Relaxed structures: Hf3Zr2VN6

Biaxial strain was applied to Hf3Zr2VN6 in the (0001) plane. Positive strain is tensile. The atoms and the rest of the lattice relaxed, so that the only stress is the imposed one.

Hf3Zr2VN6 (P3m1), relaxed in r2SCAN+D3(BJ):
{"group": "P3m1", "cell": {"a": 3.094, "c": 16.168}, "sites": [["Hf", "1b", "1/3", "2/3", 0.079], ["Hf", "1c", "2/3", "1/3", 0.5892], ["Hf", "1c", "2/3", "1/3", 0.9115], ["N", "1a", 0, 0, 0.1625], ["N", "1a", 0, 0, 0.3348], ["N", "1a", 0, 0, 0.5061], ["N", "1a", 0, 0, 0.6748], ["N", "1a", 0, 0, 0.8263], ["N", "1a", 0, 0, 0.9955], ["V", "1b", "1/3", "2/3", 0.7504], ["Zr", "1b", "1/3", "2/3", 0.4207], ["Zr", "1c", "2/3", "1/3", 0.2492]]}

Hf3Zr2VN6 (P3m1), -1% biaxial strain in the (0001) plane, relaxed in r2SCAN:
{"group": "P3m1", "cell": {"a": 3.074, "c": 16.305}, "sites": [["Hf", "1b", "1/3", "2/3", 0.079], ["Hf", "1c", "2/3", "1/3", 0.5891], ["Hf", "1c", "2/3", "1/3", 0.9117], ["N", "1a", 0, 0, 0.1623], ["N", "1a", 0, 0, 0.3348], ["N", "1a", 0, 0, 0.5063], ["N", "1a", 0, 0, 0.6751], ["N", "1a", 0, 0, 0.826], ["N", "1a", 0, 0, 0.9955], ["V", "1b", "1/3", "2/3", 0.7504], ["Zr", "1b", "1/3", "2/3", 0.4206], ["Zr", "1c", "2/3", "1/3", 0.2492]]}

Hf3Zr2VN6 (P3m1), -1% biaxial strain in the (0001) plane, relaxed in PBEsol:
{"group": "P3m1", "cell": {"a": 3.055, "c": 16.191}, "sites": [["Hf", "1b", "1/3", "2/3", 0.0791], ["Hf", "1c", "2/3", "1/3", 0.5893], ["Hf", "1c", "2/3", "1/3", 0.9114], ["N", "1a", 0, 0, 0.1626], ["N", "1a", 0, 0, 0.3347], ["N", "1a", 0, 0, 0.5064], ["N", "1a", 0, 0, 0.6759], ["N", "1a", 0, 0, 0.8253], ["N", "1a", 0, 0, 0.9951], ["V", "1b", "1/3", "2/3", 0.7504], ["Zr", "1b", "1/3", "2/3", 0.4205], ["Zr", "1c", "2/3", "1/3", 0.2493]]}

Hf3Zr2VN6 (P3m1), -1% biaxial strain in the (0001) plane, relaxed in r2SCAN+D3(BJ):
{"group": "P3m1", "cell": {"a": 3.063, "c": 16.252}, "sites": [["Hf", "1b", "1/3", "2/3", 0.0789], ["Hf", "1c", "2/3", "1/3", 0.5892], ["Hf", "1c", "2/3", "1/3", 0.9116], ["N", "1a", 0, 0, 0.1623], ["N", "1a", 0, 0, 0.3348], ["N", "1a", 0, 0, 0.5064], ["N", "1a", 0, 0, 0.6753], ["N", "1a", 0, 0, 0.8259], ["N", "1a", 0, 0, 0.9954], ["V", "1b", "1/3", "2/3", 0.7504], ["Zr", "1b", "1/3", "2/3", 0.4206], ["Zr", "1c", "2/3", "1/3", 0.2492]]}

Hf3Zr2VN6 (P3m1), -1% biaxial strain in the (0001) plane, relaxed in HSE06:
{"group": "P3m1", "cell": {"a": 3.067, "c": 16.201}, "sites": [["Hf", "1b", "1/3", "2/3", 0.0793], ["Hf", "1c", "2/3", "1/3", 0.5887], ["Hf", "1c", "2/3", "1/3", 0.9117], ["N", "1a", 0, 0, 0.1632], ["N", "1a", 0, 0, 0.3349], ["N", "1a", 0, 0, 0.5053], ["N", "1a", 0, 0, 0.6751], ["N", "1a", 0, 0, 0.8256], ["N", "1a", 0, 0, 0.9959], ["V", "1b", "1/3", "2/3", 0.7502], ["Zr", "1b", "1/3", "2/3", 0.4205], ["Zr", "1c", "2/3", "1/3", 0.2496]]}

Hf3Zr2VN6 (P3m1), -1% biaxial strain in the (0001) plane, relaxed in HISS:
{"group": "P3m1", "cell": {"a": 3.068, "c": 16.149}, "sites": [["Hf", "1b", "1/3", "2/3", 0.0792], ["Hf", "1c", "2/3", "1/3", 0.589], ["Hf", "1c", "2/3", "1/3", 0.9114], ["N", "1a", 0, 0, 0.1631], ["N", "1a", 0, 0, 0.3349], ["N", "1a", 0, 0, 0.5051], ["N", "1a", 0, 0, 0.6743], ["N", "1a", 0, 0, 0.8264], ["N", "1a", 0, 0, 0.9961], ["V", "1b", "1/3", "2/3", 0.7502], ["Zr", "1b", "1/3", "2/3", 0.4206], ["Zr", "1c", "2/3", "1/3", 0.2495]]}

Hf3Zr2VN6 (P3m1), +1% biaxial strain in the (0001) plane, relaxed in r2SCAN:
{"group": "P3m1", "cell": {"a": 3.136, "c": 16.146}, "sites": [["Hf", "1b", "1/3", "2/3", 0.079], ["Hf", "1c", "2/3", "1/3", 0.5892], ["Hf", "1c", "2/3", "1/3", 0.9114], ["N", "1a", 0, 0, 0.1626], ["N", "1a", 0, 0, 0.3347], ["N", "1a", 0, 0, 0.5061], ["N", "1a", 0, 0, 0.6743], ["N", "1a", 0, 0, 0.8268], ["N", "1a", 0, 0, 0.9956], ["V", "1b", "1/3", "2/3", 0.7503], ["Zr", "1b", "1/3", "2/3", 0.4206], ["Zr", "1c", "2/3", "1/3", 0.2493]]}

Hf3Zr2VN6 (P3m1), +1% biaxial strain in the (0001) plane, relaxed in PBEsol:
{"group": "P3m1", "cell": {"a": 3.116, "c": 16.012}, "sites": [["Hf", "1b", "1/3", "2/3", 0.079], ["Hf", "1c", "2/3", "1/3", 0.5895], ["Hf", "1c", "2/3", "1/3", 0.9111], ["N", "1a", 0, 0, 0.1629], ["N", "1a", 0, 0, 0.3348], ["N", "1a", 0, 0, 0.5061], ["N", "1a", 0, 0, 0.675], ["N", "1a", 0, 0, 0.8261], ["N", "1a", 0, 0, 0.9953], ["V", "1b", "1/3", "2/3", 0.7503], ["Zr", "1b", "1/3", "2/3", 0.4206], ["Zr", "1c", "2/3", "1/3", 0.2494]]}

Hf3Zr2VN6 (P3m1), +1% biaxial strain in the (0001) plane, relaxed in r2SCAN+D3(BJ):
{"group": "P3m1", "cell": {"a": 3.125, "c": 16.09}, "sites": [["Hf", "1b", "1/3", "2/3", 0.0789], ["Hf", "1c", "2/3", "1/3", 0.5893], ["Hf", "1c", "2/3", "1/3", 0.9114], ["N", "1a", 0, 0, 0.1626], ["N", "1a", 0, 0, 0.3348], ["N", "1a", 0, 0, 0.5062], ["N", "1a", 0, 0, 0.6745], ["N", "1a", 0, 0, 0.8266], ["N", "1a", 0, 0, 0.9955], ["V", "1b", "1/3", "2/3", 0.7503], ["Zr", "1b", "1/3", "2/3", 0.4207], ["Zr", "1c", "2/3", "1/3", 0.2493]]}

Hf3Zr2VN6 (P3m1), +1% biaxial strain in the (0001) plane, relaxed in HSE06:
{"group": "P3m1", "cell": {"a": 3.129, "c": 16.06}, "sites": [["Hf", "1b", "1/3", "2/3", 0.0793], ["Hf", "1c", "2/3", "1/3", 0.5888], ["Hf", "1c", "2/3", "1/3", 0.9116], ["N", "1a", 0, 0, 0.1634], ["N", "1a", 0, 0, 0.3348], ["N", "1a", 0, 0, 0.5053], ["N", "1a", 0, 0, 0.6744], ["N", "1a", 0, 0, 0.8262], ["N", "1a", 0, 0, 0.9959], ["V", "1b", "1/3", "2/3", 0.7501], ["Zr", "1b", "1/3", "2/3", 0.4205], ["Zr", "1c", "2/3", "1/3", 0.2496]]}

Hf3Zr2VN6 (P3m1), +1% biaxial strain in the (0001) plane, relaxed in HISS:
{"group": "P3m1", "cell": {"a": 3.13, "c": 16.035}, "sites": [["Hf", "1b", "1/3", "2/3", 0.0793], ["Hf", "1c", "2/3", "1/3", 0.5887], ["Hf", "1c", "2/3", "1/3", 0.9116], ["N", "1a", 0, 0, 0.1633], ["N", "1a", 0, 0, 0.3348], ["N", "1a", 0, 0, 0.5049], ["N", "1a", 0, 0, 0.6733], ["N", "1a", 0, 0, 0.8275], ["N", "1a", 0, 0, 0.9964], ["V", "1b", "1/3", "2/3", 0.7501], ["Zr", "1b", "1/3", "2/3", 0.4206], ["Zr", "1c", "2/3", "1/3", 0.2496]]}

Hf3Zr2VN6 (P3m1), +2% biaxial strain in the (0001) plane, relaxed in r2SCAN:
{"group": "P3m1", "cell": {"a": 3.167, "c": 16.07}, "sites": [["Hf", "1b", "1/3", "2/3", 0.079], ["Hf", "1c", "2/3", "1/3", 0.5894], ["Hf", "1c", "2/3", "1/3", 0.9112], ["N", "1a", 0, 0, 0.1627], ["N", "1a", 0, 0, 0.3348], ["N", "1a", 0, 0, 0.5062], ["N", "1a", 0, 0, 0.6741], ["N", "1a", 0, 0, 0.827], ["N", "1a", 0, 0, 0.9955], ["V", "1b", "1/3", "2/3", 0.7503], ["Zr", "1b", "1/3", "2/3", 0.4207], ["Zr", "1c", "2/3", "1/3", 0.2493]]}

Hf3Zr2VN6 (P3m1), +2% biaxial strain in the (0001) plane, relaxed in PBEsol:
{"group": "P3m1", "cell": {"a": 3.147, "c": 15.93}, "sites": [["Hf", "1b", "1/3", "2/3", 0.079], ["Hf", "1c", "2/3", "1/3", 0.5897], ["Hf", "1c", "2/3", "1/3", 0.9108], ["N", "1a", 0, 0, 0.163], ["N", "1a", 0, 0, 0.3348], ["N", "1a", 0, 0, 0.5062], ["N", "1a", 0, 0, 0.6747], ["N", "1a", 0, 0, 0.8263], ["N", "1a", 0, 0, 0.9952], ["V", "1b", "1/3", "2/3", 0.7502], ["Zr", "1b", "1/3", "2/3", 0.4207], ["Zr", "1c", "2/3", "1/3", 0.2494]]}

Hf3Zr2VN6 (P3m1), +2% biaxial strain in the (0001) plane, relaxed in r2SCAN+D3(BJ):
{"group": "P3m1", "cell": {"a": 3.156, "c": 16.015}, "sites": [["Hf", "1b", "1/3", "2/3", 0.0789], ["Hf", "1c", "2/3", "1/3", 0.5895], ["Hf", "1c", "2/3", "1/3", 0.9112], ["N", "1a", 0, 0, 0.1627], ["N", "1a", 0, 0, 0.3348], ["N", "1a", 0, 0, 0.5062], ["N", "1a", 0, 0, 0.6742], ["N", "1a", 0, 0, 0.8268], ["N", "1a", 0, 0, 0.9954], ["V", "1b", "1/3", "2/3", 0.7503], ["Zr", "1b", "1/3", "2/3", 0.4207], ["Zr", "1c", "2/3", "1/3", 0.2493]]}

Hf3Zr2VN6 (P3m1), +2% biaxial strain in the (0001) plane, relaxed in HSE06:
{"group": "P3m1", "cell": {"a": 3.16, "c": 15.992}, "sites": [["Hf", "1b", "1/3", "2/3", 0.0793], ["Hf", "1c", "2/3", "1/3", 0.5888], ["Hf", "1c", "2/3", "1/3", 0.9115], ["N", "1a", 0, 0, 0.1634], ["N", "1a", 0, 0, 0.3349], ["N", "1a", 0, 0, 0.5054], ["N", "1a", 0, 0, 0.6742], ["N", "1a", 0, 0, 0.8265], ["N", "1a", 0, 0, 0.9958], ["V", "1b", "1/3", "2/3", 0.7501], ["Zr", "1b", "1/3", "2/3", 0.4205], ["Zr", "1c", "2/3", "1/3", 0.2496]]}

Hf3Zr2VN6 (P3m1), +2% biaxial strain in the (0001) plane, relaxed in HISS:
{"group": "P3m1", "cell": {"a": 3.161, "c": 15.983}, "sites": [["Hf", "1b", "1/3", "2/3", 0.0793], ["Hf", "1c", "2/3", "1/3", 0.5886], ["Hf", "1c", "2/3", "1/3", 0.9117], ["N", "1a", 0, 0, 0.1634], ["N", "1a", 0, 0, 0.3348], ["N", "1a", 0, 0, 0.5048], ["N", "1a", 0, 0, 0.6728], ["N", "1a", 0, 0, 0.8279], ["N", "1a", 0, 0, 0.9964], ["V", "1b", "1/3", "2/3", 0.7502], ["Zr", "1b", "1/3", "2/3", 0.4206], ["Zr", "1c", "2/3", "1/3", 0.2496]]}

Hf3Zr2VN6 (P3m1), +2% biaxial strain in the (0001) plane, other dimensions held, relaxed in r2SCAN:
{"group": "P3m1", "cell": {"a": 3.167, "c": 16.223}, "sites": [["Hf", "1b", "1/3", "2/3", 0.0791], ["Hf", "1c", "2/3", "1/3", 0.5892], ["Hf", "1c", "2/3", "1/3", 0.9115], ["N", "1a", 0, 0, 0.1626], ["N", "1a", 0, 0, 0.3347], ["N", "1a", 0, 0, 0.506], ["N", "1a", 0, 0, 0.6739], ["N", "1a", 0, 0, 0.8272], ["N", "1a", 0, 0, 0.9957], ["V", "1b", "1/3", "2/3", 0.7503], ["Zr", "1b", "1/3", "2/3", 0.4206], ["Zr", "1c", "2/3", "1/3", 0.2493]]}

Hf3Zr2VN6 (P3m1), +2% biaxial strain in the (0001) plane, other dimensions held, relaxed in PBEsol:
{"group": "P3m1", "cell": {"a": 3.147, "c": 16.098}, "sites": [["Hf", "1b", "1/3", "2/3", 0.0791], ["Hf", "1c", "2/3", "1/3", 0.5894], ["Hf", "1c", "2/3", "1/3", 0.9111], ["N", "1a", 0, 0, 0.1629], ["N", "1a", 0, 0, 0.3347], ["N", "1a", 0, 0, 0.506], ["N", "1a", 0, 0, 0.6746], ["N", "1a", 0, 0, 0.8265], ["N", "1a", 0, 0, 0.9955], ["V", "1b", "1/3", "2/3", 0.7502], ["Zr", "1b", "1/3", "2/3", 0.4206], ["Zr", "1c", "2/3", "1/3", 0.2494]]}

Hf3Zr2VN6 (P3m1), +2% biaxial strain in the (0001) plane, other dimensions held, relaxed in r2SCAN+D3(BJ):
{"group": "P3m1", "cell": {"a": 3.156, "c": 16.168}, "sites": [["Hf", "1b", "1/3", "2/3", 0.079], ["Hf", "1c", "2/3", "1/3", 0.5892], ["Hf", "1c", "2/3", "1/3", 0.9114], ["N", "1a", 0, 0, 0.1626], ["N", "1a", 0, 0, 0.3347], ["N", "1a", 0, 0, 0.5061], ["N", "1a", 0, 0, 0.6741], ["N", "1a", 0, 0, 0.827], ["N", "1a", 0, 0, 0.9956], ["V", "1b", "1/3", "2/3", 0.7503], ["Zr", "1b", "1/3", "2/3", 0.4206], ["Zr", "1c", "2/3", "1/3", 0.2493]]}

Hf3Zr2VN6 (P3m1), +2% biaxial strain in the (0001) plane, other dimensions held, relaxed in HSE06:
{"group": "P3m1", "cell": {"a": 3.16, "c": 16.133}, "sites": [["Hf", "1b", "1/3", "2/3", 0.0794], ["Hf", "1c", "2/3", "1/3", 0.5887], ["Hf", "1c", "2/3", "1/3", 0.9116], ["N", "1a", 0, 0, 0.1634], ["N", "1a", 0, 0, 0.3348], ["N", "1a", 0, 0, 0.5052], ["N", "1a", 0, 0, 0.6741], ["N", "1a", 0, 0, 0.8266], ["N", "1a", 0, 0, 0.996], ["V", "1b", "1/3", "2/3", 0.7501], ["Zr", "1b", "1/3", "2/3", 0.4205], ["Zr", "1c", "2/3", "1/3", 0.2497]]}

Hf3Zr2VN6 (P3m1), +2% biaxial strain in the (0001) plane, other dimensions held, relaxed in HISS:
{"group": "P3m1", "cell": {"a": 3.161, "c": 16.091}, "sites": [["Hf", "1b", "1/3", "2/3", 0.0793], ["Hf", "1c", "2/3", "1/3", 0.5885], ["Hf", "1c", "2/3", "1/3", 0.9118], ["N", "1a", 0, 0, 0.1634], ["N", "1a", 0, 0, 0.3348], ["N", "1a", 0, 0, 0.5047], ["N", "1a", 0, 0, 0.6726], ["N", "1a", 0, 0, 0.8281], ["N", "1a", 0, 0, 0.9966], ["V", "1b", "1/3", "2/3", 0.7501], ["Zr", "1b", "1/3", "2/3", 0.4205], ["Zr", "1c", "2/3", "1/3", 0.2496]]}
